Relaxed structures: CdSnO3

Films of CdSnO3 with (11-20) faces were cut to different thicknesses. Each has the bulk's composition, and bare surfaces. Indices refer to the conventional cell of the ordered crystal (R-3). The in-plane lattice was held at the bulk's, and all atoms relaxed.

The (11-20) surface of CdSnO3 (R-3), 5.5 Å film, relaxed in PBEsol (Quantum ESPRESSO):
20
Lattice="8.0571 0.0059 0 -0.5962 5.8726 0 0 0 17.9783" pbc="T T F"
O 1.075 3.335 6.679
O 7.16 0.367 6.808
O 4.228 4.665 7.011
Cd 7.063 4.182 7.167
Sn 2.335 4.569 7.63
Sn 5.409 0.62 7.735
Cd 0.74 1.481 7.829
O 3.346 0.783 7.947
O 6.04 2.563 8.224
O 0.551 5.243 8.587
O 2.583 3.569 9.392
O 5.748 0.382 9.754
O 0.384 2.156 10.031
Cd 2.99 1.458 10.15
Sn 6.379 2.325 10.243
Sn 0.799 4.243 10.348
Cd 4.128 4.636 10.812
O 6.963 4.153 10.967
O 4.628 2.578 11.171
O 2.06 5.477 11.299

The (11-20) surface of CdSnO3 (R-3), 8.2 Å film, relaxed in PBEsol (Quantum ESPRESSO):
30
Lattice="8.0571 0.0059 0 -0.5962 5.8726 0 0 0 20.725" pbc="T T F"
O 7.186 0.164 6.663
O 1.124 3.246 6.718
O 4.166 4.536 6.937
Cd 7.068 4.02 7.329
Sn 5.429 0.476 7.589
Cd 0.754 1.294 7.596
Sn 2.334 4.481 7.717
O 3.356 0.711 7.885
O 6.047 2.349 8.283
O 0.55 5.103 8.665
O 5.384 5.87 9.472
O 2.743 3.749 9.607
O 0.548 2.123 9.746
Cd 2.884 1.501 9.931
Sn 6.636 1.784 10.247
Sn 0.825 4.094 10.478
Cd 4.577 4.378 10.794
O 6.913 3.755 10.979
O 4.718 2.129 11.118
O 2.077 0.008 11.253
O 6.911 0.776 12.06
O 1.414 3.529 12.442
O 4.105 5.167 12.84
Sn 5.127 1.397 13.008
Cd 6.707 4.585 13.129
Sn 2.032 5.402 13.136
Cd 0.393 1.858 13.396
O 3.295 1.342 13.788
O 6.337 2.633 14.007
O 0.275 5.714 14.062

The (11-20) surface of CdSnO3 (R-3), 11.0 Å film, relaxed in PBEsol (Quantum ESPRESSO):
40
Lattice="8.0571 0.0059 0 -0.5962 5.8726 0 0 0 23.4717" pbc="T T F"
O 7.179 0.212 6.697
O 1.098 3.265 6.663
O 4.189 4.603 6.908
Cd 7.03 4.037 7.362
Sn 5.429 0.529 7.642
Cd 0.794 1.304 7.574
Sn 2.342 4.48 7.648
O 3.356 0.693 7.992
O 5.983 2.395 8.397
O 0.567 5.069 8.648
O 2.751 3.632 9.468
O 5.495 5.831 9.478
O 0.537 2.011 9.705
Cd 2.824 1.382 10.12
Sn 6.663 1.717 10.341
Sn 0.856 3.986 10.387
Cd 4.618 4.171 10.515
O 6.957 3.711 10.96
O 4.742 1.989 11.204
O 1.413 5.685 11.396
O 1.721 3.127 12.075
O 7.045 0.956 12.268
O 4.235 5.107 12.512
Cd 6.574 4.647 12.956
Sn 5.124 1.228 13.131
Sn 2.279 4.826 13.085
Cd 0.906 1.557 13.352
O 3.193 0.928 13.767
O 5.696 2.986 13.993
O 0.384 5.18 14.003
O 2.567 3.743 14.824
O 5.804 0.551 15.075
O 0.374 2.246 15.48
Sn 6.359 2.416 15.829
Sn 0.792 4.332 15.823
Cd 2.936 1.635 15.898
Cd 4.161 4.781 16.11
O 7.002 4.215 16.563
O 4.608 2.733 16.775
O 2.037 5.547 16.808
